Relaxed structures: HfC

In HfC, every Hf atom was replaced by Ti or Nb. Each began in the structure of HfC, and the atoms and the lattice relaxed within its symmetry.

NbC (Fm-3m), held on the lattice of HfC, relaxed in PBE (VASP):
{"group": "Fm-3m", "cell": {"a": 4.647}, "sites": [["C", "4b", 0, 0, 0.5], ["Nb", "4a", 0, 0, 0]]}
